Relaxed structures from a DFT study of C on P's site in AlP (F-43m)

They can include metastable forms, forms that only their symmetry keeps from distorting, and reference structures, such as a clean host or a free molecule. Many lattices were held, and may come from another functional.

A supercell with the defect (32 Al, 1 C and 31 P atoms, charge -1), relaxed in r2SCAN:
64
Lattice="0 10.945 0 -10.945 0 0 0 0 10.945" pbc="T T T"
Al -5.492 0.002 0.001
Al -2.714 2.735 0.001
Al -5.498 5.446 0.01
Al -10.942 5.452 0.001
Al -8.209 8.23 0.001
Al -2.708 8.236 0.01
Al -10.737 0.207 0.205
Al -8.414 2.53 0.205
C -9.577 1.367 1.368
P -4.104 1.368 1.368
P -6.894 4.051 1.352
P -1.315 4.051 1.384
P -9.577 6.84 1.368
P -4.104 6.84 1.368
P -6.894 9.629 1.384
P -1.315 9.63 1.352
Al -8.414 0.207 2.529
Al -10.737 2.53 2.529
Al -2.714 0.002 2.733
Al -5.492 2.735 2.733
Al -2.708 5.446 2.724
Al -8.209 5.452 2.733
Al -10.942 8.23 2.733
Al -5.498 8.236 2.724
P -6.894 1.352 4.051
P -1.315 1.383 4.051
P -9.593 4.051 4.051
P -4.103 4.099 4.099
P -6.846 6.841 4.099
P -1.363 6.839 4.099
P -9.561 9.629 4.051
P -4.105 9.582 4.099
Al -5.498 0.012 5.445
Al -2.708 2.725 5.445
Al -10.933 5.446 5.445
Al -8.219 8.236 5.445
Al -10.942 0.002 5.45
Al -8.209 2.735 5.45
Al -5.474 5.471 5.469
Al -2.733 8.212 5.469
P -9.577 1.368 6.841
P -4.104 1.367 6.841
P -6.846 4.099 6.842
P -1.363 4.099 6.839
P -9.577 6.84 6.841
P -4.104 6.84 6.841
P -6.846 9.582 6.839
P -1.363 9.582 6.842
Al -8.209 0.002 8.229
Al -2.708 0.012 8.234
Al -10.942 2.735 8.229
Al -5.498 2.725 8.234
Al -8.219 5.446 8.234
Al -2.733 5.471 8.21
Al -10.933 8.236 8.234
Al -5.474 8.212 8.21
P -6.894 1.383 9.63
P -1.315 1.352 9.63
P -9.561 4.051 9.63
P -4.105 4.098 9.582
P -6.846 6.839 9.582
P -1.363 6.841 9.582
P -9.592 9.629 9.63
P -4.103 9.582 9.582

A supercell with the defect (108 Al, 1 C and 107 P atoms, charge -1), relaxed in r2SCAN:
216
Lattice="0 16.4175 0 -16.4175 0 0 0 0 16.4175" pbc="T T T"
Al -10.975 0 0
Al -5.464 0.006 0.006
Al -8.217 2.73 0.006
Al -2.705 2.737 -0.001
Al -10.989 5.429 0.013
Al 0 5.442 0
Al -5.466 5.467 0.002
Al -13.687 8.201 0.006
Al -8.218 8.199 0.005
Al -2.73 8.202 0.002
Al -16.411 10.953 0.006
Al -10.951 10.951 0.002
Al -5.462 10.955 0.005
Al -13.681 13.712 -0.001
Al -8.215 13.687 0.002
Al -2.692 13.725 0.012
Al -16.206 0.212 0.211
Al -13.893 2.525 0.211
C -15.049 1.368 1.368
P -9.59 1.368 1.368
P -4.091 1.368 1.368
P -12.375 4.043 1.353
P -1.307 4.043 1.384
P -6.841 4.101 1.368
P -15.049 6.827 1.368
P -9.598 6.82 1.363
P -4.084 6.82 1.373
P -12.316 9.577 1.368
P -6.84 9.577 1.368
P -1.365 9.577 1.368
P -15.049 12.327 1.368
P -9.597 12.334 1.373
P -4.083 12.334 1.363
P -12.374 15.11 1.384
P -6.84 15.053 1.368
P -1.306 15.111 1.352
Al -13.892 0.212 2.524
Al -16.205 2.525 2.524
Al -8.217 0.006 2.73
Al -2.705 0 2.736
Al -10.975 2.736 2.736
Al -5.464 2.73 2.73
Al -13.681 5.442 2.736
Al -2.692 5.429 2.723
Al -8.215 5.467 2.734
Al -16.411 8.201 2.73
Al -10.951 8.202 2.734
Al -5.463 8.199 2.731
Al -13.687 10.953 2.73
Al -8.218 10.955 2.731
Al -2.73 10.952 2.733
Al -10.988 13.725 2.723
Al -5.466 13.687 2.733
Al 0 13.713 2.736
P -12.374 1.352 4.043
P -1.306 1.384 4.043
P -15.065 4.043 4.043
P -15.033 15.111 4.043
P -6.84 1.368 4.101
P -9.584 4.1 4.1
P -4.094 4.098 4.098
P -12.318 6.833 4.1
P -6.84 6.837 4.1
P -1.361 6.83 4.098
P -15.049 9.577 4.101
P -9.581 9.577 4.1
P -4.1 9.576 4.1
P -12.319 12.323 4.098
P -6.841 12.317 4.1
P -1.363 12.32 4.099
P -9.587 15.056 4.098
P -4.097 15.054 4.099
Al -10.988 0.013 5.429
Al 0 0 5.441
Al -13.681 2.737 5.442
Al -2.692 2.724 5.428
Al -16.404 5.429 5.429
Al -13.694 13.725 5.428
Al -5.466 0.003 5.466
Al -8.215 2.734 5.466
Al -10.948 5.469 5.469
Al -5.465 5.465 5.465
Al -13.684 8.202 5.466
Al -8.209 8.208 5.468
Al -2.728 8.202 5.465
Al -5.471 10.946 5.468
Al -16.415 10.952 5.466
Al -10.952 10.952 5.465
Al -8.215 13.689 5.465
Al -2.733 13.685 5.469
P -15.049 1.368 6.827
P -9.597 1.363 6.82
P -4.083 1.373 6.82
P -12.318 4.1 6.834
P -6.84 4.1 6.837
P -1.361 4.098 6.83
P -15.054 6.82 6.82
P -9.578 6.84 6.84
P -4.101 6.838 6.838
P -12.317 9.577 6.837
P -6.84 9.577 6.839
P -1.364 9.576 6.836
P -15.044 12.334 6.82
P -9.58 12.316 6.838
P -4.103 12.314 6.839
P -12.319 15.056 6.83
P -6.841 15.054 6.836
P -1.363 15.054 6.833
Al -13.687 0.006 8.2
Al -8.218 0.005 8.199
Al -2.73 0.003 8.202
Al -16.411 2.731 8.2
Al -10.951 2.734 8.202
Al -5.462 2.731 8.199
Al -13.684 5.467 8.202
Al -8.209 5.468 8.208
Al -2.728 5.465 8.201
Al -16.412 8.199 8.199
Al -10.949 8.208 8.208
Al -5.47 8.207 8.206
Al -8.211 10.947 8.206
Al -2.731 10.946 8.208
Al -13.686 10.955 8.199
Al -16.415 13.687 8.202
Al -10.952 13.689 8.201
Al -5.471 13.686 8.208
P -12.316 1.368 9.577
P -6.84 1.368 9.577
P -1.365 1.368 9.577
P -15.049 4.101 9.577
P -9.581 4.1 9.578
P -4.1 4.1 9.576
P -12.317 6.836 9.578
P -6.841 6.839 9.577
P -1.364 6.837 9.576
P -15.049 9.577 9.577
P -9.579 9.577 9.577
P -4.102 9.577 9.577
P -12.317 12.317 9.576
P -6.84 12.315 9.577
P -1.364 12.317 9.577
P -15.049 15.053 9.577
P -9.581 15.053 9.576
P -4.1 15.054 9.577
Al -5.472 5.468 10.946
Al -8.211 8.207 10.947
Al -2.732 8.208 10.946
Al -10.949 10.946 10.946
Al -5.47 10.947 10.947
Al -8.209 13.686 10.946
Al -16.411 0.006 10.953
Al -10.951 0.002 10.951
Al -5.463 0.005 10.954
Al -13.687 2.73 10.953
Al -8.218 2.731 10.955
Al -2.73 2.734 10.951
Al -16.415 5.467 10.951
Al -10.953 5.465 10.952
Al -13.686 8.199 10.955
Al -16.412 10.955 10.954
Al -13.684 13.687 10.951
Al -2.728 13.689 10.952
P -15.049 1.368 12.327
P -9.598 1.373 12.334
P -4.084 1.363 12.334
P -12.32 4.098 12.324
P -6.841 4.1 12.317
P -1.363 4.1 12.32
P -15.044 6.82 12.334
P -9.58 6.837 12.316
P -4.103 6.84 12.314
P -12.317 9.576 12.317
P -6.841 9.577 12.315
P -1.364 9.577 12.317
P -15.054 12.334 12.334
P -9.578 12.314 12.314
P -4.101 12.316 12.316
P -12.318 15.054 12.32
P -6.84 15.053 12.317
P -1.361 15.056 12.323
Al -13.681 0 13.712
Al -8.215 0.002 13.687
Al -2.692 0.013 13.725
Al -10.989 2.723 13.725
Al -5.466 2.734 13.687
Al 0 2.736 13.712
Al -13.694 5.429 13.725
Al -8.216 5.465 13.689
Al -2.733 5.469 13.684
Al -16.415 8.202 13.687
Al -10.953 8.201 13.689
Al -5.472 8.208 13.686
Al -8.209 10.946 13.686
Al -13.684 10.951 13.687
Al -2.728 10.952 13.689
Al -16.404 13.725 13.725
Al -10.948 13.684 13.684
Al -5.465 13.689 13.689
P -12.375 1.383 15.111
P -6.841 1.368 15.053
P -1.307 1.352 15.111
P -15.034 4.043 15.111
P -9.587 4.098 15.056
P -4.097 4.1 15.054
P -12.32 6.83 15.056
P -6.841 6.836 15.053
P -1.363 6.833 15.054
P -15.049 9.577 15.053
P -9.581 9.576 15.053
P -4.1 9.577 15.053
P -12.318 12.32 15.054
P -6.84 12.317 15.053
P -1.361 12.323 15.056
P -15.065 15.11 15.111
P -9.584 15.054 15.054
P -4.094 15.056 15.056

A supercell with the defect (32 Al, 1 C and 31 P atoms, charge -1), relaxed in HSE06 with r2SCAN's correction to the forces for the k-mesh:
64
Lattice="0 10.9393 0 -10.9393 0 0 0 0 10.9393" pbc="T T T"
Al -5.49 0.002 0.001
Al -2.712 2.734 0.001
Al -10.936 5.449 0.001
Al -5.495 5.443 0.01
Al -8.205 8.226 0.001
Al -2.707 8.232 0.01
Al -10.731 0.207 0.206
Al -8.41 2.528 0.206
C -9.572 1.367 1.367
P -4.102 1.367 1.367
P -6.891 4.048 1.35
P -1.313 4.048 1.384
P -9.572 6.836 1.367
P -4.102 6.836 1.367
P -6.891 9.625 1.384
P -1.313 9.625 1.351
Al -8.411 0.207 2.527
Al -10.731 2.528 2.527
Al -2.712 0.002 2.732
Al -5.49 2.734 2.732
Al -8.205 5.449 2.732
Al -2.707 5.443 2.722
Al -10.936 8.226 2.732
Al -5.495 8.232 2.722
P -6.891 1.35 4.048
P -1.313 1.383 4.048
P -9.588 4.047 4.048
P -9.555 9.625 4.048
P -4.101 4.096 4.097
P -6.842 6.838 4.097
P -1.362 6.835 4.097
P -4.104 9.576 4.097
Al -10.936 0.002 5.447
Al -5.495 0.012 5.442
Al -8.205 2.734 5.447
Al -2.707 2.724 5.442
Al -10.927 5.443 5.442
Al -8.215 8.232 5.442
Al -5.471 5.468 5.466
Al -2.731 8.207 5.466
P -9.572 1.367 6.837
P -4.102 1.367 6.837
P -6.842 4.096 6.838
P -1.362 4.096 6.836
P -9.572 6.836 6.837
P -4.102 6.836 6.837
P -6.842 9.577 6.836
P -1.362 9.576 6.838
Al -8.205 0.002 8.225
Al -2.707 0.012 8.23
Al -10.936 2.734 8.225
Al -5.495 2.724 8.23
Al -8.214 5.443 8.23
Al -2.731 5.468 8.206
Al -10.927 8.232 8.23
Al -5.471 8.207 8.206
P -6.891 1.384 9.626
P -1.313 1.35 9.626
P -9.555 4.048 9.626
P -4.103 4.096 9.577
P -6.842 6.835 9.577
P -1.362 6.838 9.577
P -9.588 9.625 9.626
P -4.101 9.577 9.577

A supercell with the defect (32 Al, 1 C and 31 P atoms, charge -1), relaxed in PBEsol with r2SCAN's correction to the forces for the k-mesh:
64
Lattice="0 10.9427 0 -10.9427 0 0 0 0 10.9427" pbc="T T T"
Al -5.492 0.002 0.001
Al -2.712 2.734 0.001
Al -10.94 5.449 0.001
Al -5.498 5.444 0.011
Al -8.208 8.23 0.001
Al -2.707 8.235 0.011
Al -10.733 0.209 0.207
Al -8.415 2.527 0.208
P -6.896 4.046 1.348
P -1.311 9.631 1.346
C -9.575 1.367 1.368
P -4.103 1.367 1.368
P -1.312 4.047 1.388
P -9.575 6.839 1.368
P -4.103 6.839 1.368
P -6.895 9.63 1.388
Al -8.414 0.209 2.526
Al -10.733 2.528 2.526
Al -2.712 0.003 2.732
Al -5.492 2.734 2.733
Al -8.208 5.449 2.733
Al -2.707 5.445 2.723
Al -10.939 8.23 2.732
Al -5.497 8.234 2.723
P -6.895 1.347 4.047
P -1.311 1.389 4.047
P -9.595 4.047 4.047
P -9.553 9.631 4.047
P -4.102 4.097 4.098
P -6.844 6.839 4.098
P -1.362 6.838 4.098
P -4.104 9.58 4.098
Al -10.939 0.003 5.447
Al -5.497 0.012 5.443
Al -8.208 2.734 5.448
Al -2.707 2.724 5.443
Al -10.93 5.445 5.443
Al -8.218 8.235 5.443
Al -5.473 5.469 5.468
Al -2.732 8.21 5.468
P -9.575 1.367 6.839
P -4.103 1.367 6.839
P -6.845 4.097 6.84
P -1.362 4.097 6.838
P -9.575 6.839 6.839
P -4.103 6.839 6.839
P -6.844 9.58 6.838
P -1.362 9.58 6.84
Al -8.208 0.002 8.228
Al -2.707 0.012 8.233
Al -10.94 2.734 8.228
Al -5.497 2.724 8.233
Al -8.218 5.444 8.233
Al -2.732 5.469 8.209
Al -10.93 8.234 8.233
Al -5.473 8.21 8.209
P -1.312 1.347 9.631
P -6.896 1.387 9.631
P -9.555 4.046 9.631
P -4.104 4.097 9.58
P -6.845 6.837 9.58
P -1.362 6.839 9.58
P -9.595 9.63 9.631
P -4.102 9.58 9.58
